Relaxed structures: Nb2CrB2

In Nb2CrB2, every Nb atom was replaced by Ti, Zr or Ta. Each began in the structure of Nb2CrB2, and the atoms and the lattice relaxed within its symmetry.

Ta2CrB2 (P4/mbm), relaxed in PBE:
{"group": "P4/mbm", "cell": {"a": 5.934, "c": 3.243}, "sites": [["B", "4g", 0.1113, 0.3887, 0], ["Cr", "2a", 0, 0, 0], ["Ta", "4h", 0.1806, 0.6806, 0.5]]}

Zr2CrB2 (P4/mbm), held on the lattice of Nb2CrB2, spin-polarized, relaxed in PBE:
{"group": "P4/mbm", "cell": {"a": 5.946, "c": 3.25}, "sites": [["B", "4g", 0.1045, 0.3955, 0], ["Cr", "2a", 0, 0, 0], ["Zr", "4h", 0.1857, 0.6857, 0.5]]}
